Relaxed structures: Nb5Ir4Pd

A uniaxial stress strained Nb5Ir4Pd along [001]. Positive strain is tensile. The atoms and the rest of the lattice relaxed, so that the only stress is the imposed one.

Nb5Ir4Pd (P4/mmm), relaxed in PBEsol (VASP):
{"group": "P4/mmm", "cell": {"a": 2.83, "c": 19.487}, "sites": [["Ir", "2h", 0.5, 0.5, 0.0988], ["Ir", "2h", 0.5, 0.5, 0.2987], ["Nb", "1a", 0, 0, 0], ["Nb", "2g", 0, 0, 0.1985], ["Nb", "2g", 0, 0, 0.3958], ["Pd", "1d", 0.5, 0.5, 0.5]]}

Nb5Ir4Pd (P4/mmm), -2% uniaxial strain along [001], relaxed in r2SCAN (VASP):
{"group": "P4/mmm", "cell": {"a": 2.87, "c": 19.19}, "sites": [["Ir", "2h", 0.5, 0.5, 0.0988], ["Ir", "2h", 0.5, 0.5, 0.2987], ["Nb", "1a", 0, 0, 0], ["Nb", "2g", 0, 0, 0.1985], ["Nb", "2g", 0, 0, 0.3959], ["Pd", "1d", 0.5, 0.5, 0.5]]}

Nb5Ir4Pd (P4/mmm), -2% uniaxial strain along [001], relaxed in PBEsol (VASP):
{"group": "P4/mmm", "cell": {"a": 2.848, "c": 19.097}, "sites": [["Ir", "2h", 0.5, 0.5, 0.0989], ["Ir", "2h", 0.5, 0.5, 0.299], ["Nb", "1a", 0, 0, 0], ["Nb", "2g", 0, 0, 0.1987], ["Nb", "2g", 0, 0, 0.3964], ["Pd", "1d", 0.5, 0.5, 0.5]]}

Nb5Ir4Pd (P4/mmm), -1% uniaxial strain along [001], relaxed in r2SCAN (VASP):
{"group": "P4/mmm", "cell": {"a": 2.861, "c": 19.386}, "sites": [["Ir", "2h", 0.5, 0.5, 0.0987], ["Ir", "2h", 0.5, 0.5, 0.2985], ["Nb", "1a", 0, 0, 0], ["Nb", "2g", 0, 0, 0.1983], ["Nb", "2g", 0, 0, 0.3956], ["Pd", "1d", 0.5, 0.5, 0.5]]}

Nb5Ir4Pd (P4/mmm), -1% uniaxial strain along [001], relaxed in PBEsol (VASP):
{"group": "P4/mmm", "cell": {"a": 2.839, "c": 19.292}, "sites": [["Ir", "2h", 0.5, 0.5, 0.0988], ["Ir", "2h", 0.5, 0.5, 0.2988], ["Nb", "1a", 0, 0, 0], ["Nb", "2g", 0, 0, 0.1986], ["Nb", "2g", 0, 0, 0.3961], ["Pd", "1d", 0.5, 0.5, 0.5]]}

Nb5Ir4Pd (P4/mmm), +1% uniaxial strain along [001], relaxed in r2SCAN (VASP):
{"group": "P4/mmm", "cell": {"a": 2.843, "c": 19.777}, "sites": [["Ir", "2h", 0.5, 0.5, 0.0985], ["Ir", "2h", 0.5, 0.5, 0.2982], ["Nb", "1a", 0, 0, 0], ["Nb", "2g", 0, 0, 0.1981], ["Nb", "2g", 0, 0, 0.3949], ["Pd", "1d", 0.5, 0.5, 0.5]]}

Nb5Ir4Pd (P4/mmm), +1% uniaxial strain along [001], relaxed in PBEsol (VASP):
{"group": "P4/mmm", "cell": {"a": 2.821, "c": 19.681}, "sites": [["Ir", "2h", 0.5, 0.5, 0.0987], ["Ir", "2h", 0.5, 0.5, 0.2986], ["Nb", "1a", 0, 0, 0], ["Nb", "2g", 0, 0, 0.1984], ["Nb", "2g", 0, 0, 0.3955], ["Pd", "1d", 0.5, 0.5, 0.5]]}

Nb5Ir4Pd (P4/mmm), +2% uniaxial strain along [001], relaxed in r2SCAN (VASP):
{"group": "P4/mmm", "cell": {"a": 2.835, "c": 19.973}, "sites": [["Ir", "2h", 0.5, 0.5, 0.0985], ["Ir", "2h", 0.5, 0.5, 0.2981], ["Nb", "1a", 0, 0, 0], ["Nb", "2g", 0, 0, 0.1981], ["Nb", "2g", 0, 0, 0.3946], ["Pd", "1d", 0.5, 0.5, 0.5]]}

Nb5Ir4Pd (P4/mmm), +2% uniaxial strain along [001], relaxed in PBEsol (VASP):
{"group": "P4/mmm", "cell": {"a": 2.811, "c": 19.876}, "sites": [["Ir", "2h", 0.5, 0.5, 0.0987], ["Ir", "2h", 0.5, 0.5, 0.2985], ["Nb", "1a", 0, 0, 0], ["Nb", "2g", 0, 0, 0.1984], ["Nb", "2g", 0, 0, 0.3953], ["Pd", "1d", 0.5, 0.5, 0.5]]}

Nb5Ir4Pd (P4/mmm), +2% uniaxial strain along [001], other dimensions held, relaxed in r2SCAN (VASP):
{"group": "P4/mmm", "cell": {"a": 2.852, "c": 19.973}, "sites": [["Ir", "2h", 0.5, 0.5, 0.0984], ["Ir", "2h", 0.5, 0.5, 0.2979], ["Nb", "1a", 0, 0, 0], ["Nb", "2g", 0, 0, 0.1979], ["Nb", "2g", 0, 0, 0.3943], ["Pd", "1d", 0.5, 0.5, 0.5]]}

Nb5Ir4Pd (P4/mmm), +2% uniaxial strain along [001], other dimensions held, relaxed in PBEsol (VASP):
{"group": "P4/mmm", "cell": {"a": 2.83, "c": 19.876}, "sites": [["Ir", "2h", 0.5, 0.5, 0.0986], ["Ir", "2h", 0.5, 0.5, 0.2983], ["Nb", "1a", 0, 0, 0], ["Nb", "2g", 0, 0, 0.1982], ["Nb", "2g", 0, 0, 0.395], ["Pd", "1d", 0.5, 0.5, 0.5]]}
